Crystal record: NiRhAl2 (Fm-3m)

NiRhAl2 was modelled from NiAl (Pm-3m) by replacing 50% of the Ni by Ag in an ordered pattern, then replacing Ag by Rh.

Method
r2SCAN: meta-GGA DFT (our DFT code), gave the structure
HSE06: hybrid DFT (our DFT code), relaxed for itself
PET-OMat-S: machine-learned potential, relaxed for itself

Computing times, on virtual CPUs of a shared Intel Xeon server
Method | k-points | One run
r2SCAN (our DFT code) | 10×10×10 | 26 s on 1 CPU
r2SCAN (VASP) | 10×10×10 | not given
SCAN (VASP) | 10×10×10 | not given
HSE06 (our DFT code) | 8×8×8 | 58 s on 2 CPUs
RPA@PBEsol (VASP) | n/a | not given
PET-OMat-S | n/a | under 1 s on 1 CPU
PBEsol+DMFT (w2dynamics) | 18×18×18 | not given
One run is the wall time to compute the 4-atom cell from scratch, at fixed geometry with those k-points, plus any analysis of its bands, orbitals and charges, which differs between methods. The RPA's time for a cell covers about twenty starts of its program, on the primitive cell and several k-meshes, which count as one run. DMFT's k-points and times are for primitive cells, which can have fewer atoms, and one run covers its bands and all the iterations of its loop.

The properties listed below are for a state with no moment on Ni. HSE06 tends to make a metal's bands too wide and its moments too large, so a GGA is often nearer to measurement. The density of states is a broadened average over interpolated bands, and can be 20% or more from the value at the Fermi level itself.

Structure
The crystal is cubic (Fm-3m). Its primitive cell in JSON:
{"lattice_angstrom": [[0.0, 2.9326, 2.9326], [2.9326, 0.0, 2.9326], [2.9326, 2.9326, 0.0]], "species": ["Al", "Al", "Rh", "Ni"], "fractional": [[0.25, 0.25, 0.25], [0.75, 0.75, 0.75], [0.0, 0.0, 0.0], [0.5, 0.5, 0.5]]}

Properties
Property | r2SCAN | HSE06 | PET-OMat-S
Formation energy (eV/atom) | −0.867 | −0.963 | −0.820
Volume per atom (Å³) | 12.61 | 12.56 | 12.90
Bulk modulus (GPa) | n/a | n/a | 171
Density of states at E_F (states/eV per atom) | 0.59 | 0.48 | n/a
Shear modulus (GPa) | n/a | n/a | 38
Highest phonon at Γ (cm⁻¹) | n/a | 334 | 323

It has no band gap in r2SCAN, and the states at the Fermi level are mainly Ni d and Rh d. It has none in HSE06 either. GAM in the program VASP disagrees on the shear modulus, giving 66 GPa. Dynamical mean-field theory (PBEsol+DMFT in w2dynamics; U = 8.5 eV and J = 0.93 eV on Ni d; U = 4.5 eV and J = 0.67 eV on Rh d) describes the paramagnet at 600 K. Such results depend on U and J. The paramagnet is a Fermi liquid. It has a mass enhancement of 1.2 and no large unscreened d moment.

Stability
At 0 K, GAM in the program VASP finds no imaginary vibration at the zone centre, though HSE06 finds it unstable against strain. The RPA's numerical error is about 5 meV per atom in a crystal with a clear gap and 15 in one without, or at times three times that, so it doesn't resolve smaller differences. Its formation energies count from magnetic elements whose own energies can be 0.1 to 0.2 eV per atom off. In RPA@PBEsol (VASP), at the r2SCAN geometry and so with some strain energy, this crystal's formation energy from the elements is −0.791 eV/atom.